Relaxed structures: Cu2CdSnS2Te2

In Cu2CdSnS2Te2, every Sn atom was replaced by Si or Ge. Each began in the structure of Cu2CdSnS2Te2, and the atoms and the lattice relaxed within its symmetry.

Cu2CdSnS2Te2 (Fmm2), relaxed in r2SCAN:
{"group": "Fmm2", "cell": {"a": 8.352, "b": 8.376, "c": 11.648}, "sites": [["Cd", "4a", 0, 0, 0.2085], ["Cu", "8b", 0.25, 0.25, 0.0011], ["S", "8d", 0.2372, 0, 0.59], ["Sn", "4a", 0, 0, 0.7202], ["Te", "8c", 0, 0.2478, 0.3708]]}

Cu2CdSiS2Te2 (Fmm2), relaxed in r2SCAN:
{"group": "Fmm2", "cell": {"a": 8.195, "b": 8.266, "c": 11.006}, "sites": [["Cd", "4a", 0, 0, 0.2111], ["Cu", "8b", 0.25, 0.25, 0.0032], ["S", "8d", 0.2143, 0, 0.5979], ["Si", "4a", 0, 0, 0.7146], ["Te", "8c", 0, 0.231, 0.8622]]}

Cu2CdSiS2Te2 (Fmm2), relaxed in PBEsol:
{"group": "Fmm2", "cell": {"a": 8.105, "b": 8.169, "c": 10.962}, "sites": [["Cd", "4a", 0, 0, 0.2104], ["Cu", "8b", 0.25, 0.25, 0.004], ["S", "8d", 0.2167, 0, 0.5961], ["Si", "4a", 0, 0, 0.715], ["Te", "8c", 0, 0.2325, 0.8634]]}

Cu2CdGeS2Te2 (Fmm2), held on the lattice of Cu2CdSnS2Te2, relaxed in r2SCAN:
{"group": "Fmm2", "cell": {"a": 8.354, "b": 8.376, "c": 11.646}, "sites": [["Cd", "4a", 0, 0, 0.2117], ["Cu", "8b", 0.25, 0.25, 0.0014], ["Ge", "4a", 0, 0, 0.7177], ["S", "8d", 0.2226, 0, 0.5955], ["Te", "8c", 0, 0.2378, 0.8646]]}

Cu2CdGeS2Te2 (Fmm2), held on the lattice of Cu2CdSnS2Te2, relaxed in PBEsol:
{"group": "Fmm2", "cell": {"a": 8.267, "b": 8.28, "c": 11.589}, "sites": [["Cd", "4a", 0, 0, 0.7892], ["Cu", "8b", 0.25, 0.25, 0.4982], ["Ge", "4a", 0, 0, 0.2821], ["S", "8c", 0, 0.2256, 0.4064], ["Te", "8d", 0.24, 0, 0.1335]]}
